Relaxed structures: InGaAsSb

Biaxial strain was applied to InGaAsSb in the (0001) plane. Positive strain is tensile. Indices refer to the conventional cell of the ordered crystal (R3m). The atoms and the rest of the lattice relaxed, so that the only stress is the imposed one.

InGaAsSb (R3m), -2% biaxial strain in the (0001) plane, relaxed in LDA (VASP):
{"group": "R3m", "cell": {"a": 4.183, "c": 21.437}, "sites": [["As", "3a", 0, 0, 0.871], ["Ga", "3a", 0, 0, 0.5044], ["In", "3a", 0, 0, 0.9923], ["Sb", "3a", 0, 0, 0.3822]]}

InGaAsSb (R3m), -1% biaxial strain in the (0001) plane, relaxed in LDA (VASP):
{"group": "R3m", "cell": {"a": 4.226, "c": 21.296}, "sites": [["As", "3a", 0, 0, 0.1292], ["Ga", "3a", 0, 0, 0.4954], ["In", "3a", 0, 0, 0.007], ["Sb", "3a", 0, 0, 0.6184]]}

InGaAsSb (R3m), +1% biaxial strain in the (0001) plane, relaxed in LDA (VASP):
{"group": "R3m", "cell": {"a": 4.311, "c": 21.032}, "sites": [["As", "3a", 0, 0, 0.1298], ["Ga", "3a", 0, 0, 0.4949], ["In", "3a", 0, 0, 0.0058], ["Sb", "3a", 0, 0, 0.6196]]}

InGaAsSb (R3m), +2% biaxial strain in the (0001) plane, relaxed in LDA (VASP):
{"group": "R3m", "cell": {"a": 4.354, "c": 20.904}, "sites": [["As", "3a", 0, 0, 0.13], ["Ga", "3a", 0, 0, 0.4947], ["In", "3a", 0, 0, 0.0052], ["Sb", "3a", 0, 0, 0.6201]]}

InGaAsSb (R3m), +2% biaxial strain in the (0001) plane, other dimensions held, relaxed in LDA (VASP):
{"group": "R3m", "cell": {"a": 4.354, "c": 21.161}, "sites": [["As", "3a", 0, 0, 0.1296], ["Ga", "3a", 0, 0, 0.4951], ["In", "3a", 0, 0, 0.0055], ["Sb", "3a", 0, 0, 0.6199]]}
